FeNiAl5 (Amm2)

The starting structure is Materials Project mp-1228374.

VASP relaxed the atoms and the lattice in PBE, with PBE PAW potentials (Al, Fe_pv, Ni_pv), a 520 eV cutoff, Gaussian smearing of 0.1 eV and 4×4×4 k-points along the computed cell's own vectors. The spins are collinear and spin–orbit coupling is left out, so no moment has an orbital part. An atom's moment is the part within a sphere round it, so the atoms' moments needn't add up to the cell's.

Computing times, on virtual CPUs of a shared server
Method | k-points | Work | Runs | Total CPU time
PBE (VASP) | 4×4×4 | 1 cell of 28 atoms, relaxed | 4 | 5.1 h
A total includes any relaxation, mostly from another method's geometry, and further runs for band edges, spin states, other properties or references, whose cells and meshes can differ.

The PBE formation energy is against the pure elements, each relaxed by the same method, and has no fitted corrections. In a test on known compounds, such values lay typically 0.05 eV per atom from measured enthalpies, and over 0.18 in one case of ten. It doesn't show whether the crystal is stable against other compounds.

The crystal is orthorhombic (Amm2). Its 28-atom cell in extended XYZ format, in Å:
28
Lattice="7.6755 0 0 0 3.8406 6.6651 0 -3.8406 6.6651" pbc="T T T"
Al 5.309 -1.564 7.952
Al 5.309 1.564 7.952
Al 5.269 0 10.76
Al 6.144 1.56 5.343
Al 6.144 -1.56 5.343
Al 6.193 0 2.622
Al 1.532 1.56 5.343
Al 1.532 -1.56 5.343
Al 1.482 0 2.622
Al 2.366 -1.564 7.952
Al 2.366 1.564 7.952
Al 2.406 0 10.76
Al 5.731 0 13.324
Al 1.945 0 13.324
Al 3.838 -1.598 3.528
Al 3.838 1.598 3.528
Al 3.838 0 6.238
Al 0 1.589 9.812
Al 0 -1.589 9.812
Al 0 0 7.047
Fe 3.838 0 8.899
Fe 0 0 4.467
Fe 3.838 2.371 5.828
Fe 3.838 -2.371 5.828
Ni 3.838 0 1.685
Ni 0 -2.407 7.526
Ni 0 2.407 7.526
Ni 0 0 11.635

Spin moments in μB, in the same order of atoms:
PBE: 0.00 0.00 0.00 0.00 0.00 0.00 0.00 0.00 0.00 0.00 0.00 0.00 0.00 0.00 0.00 0.00 0.00 0.00 0.00 0.00 0.00 0.00 0.00 0.00 0.00 0.00 0.00 0.00

Property | Method and value
Net spin moment of the 28-atom cell | PBE gives 0.00 μB
Formation energy | PBE gives −0.381 eV/atom
Volume | PBE gives 14.03 Å³ per atom

In PBE the state given has no atom with a moment of 0.1 μB or more, and no gap or one of under 0.1 eV. Its spins started with sizes of 3 μB on Fe and 1.5 μB on Ni. The crystal was first relaxed from a start with parallel spins, and two other patterns of signs were then tried at that geometry. Both ended with much the same moments as the first. An order that wasn't tried may lie lower. The relaxation kept the symmetry of the atoms and their starting spins. Any distortions of under 0.02 Å were then averaged out.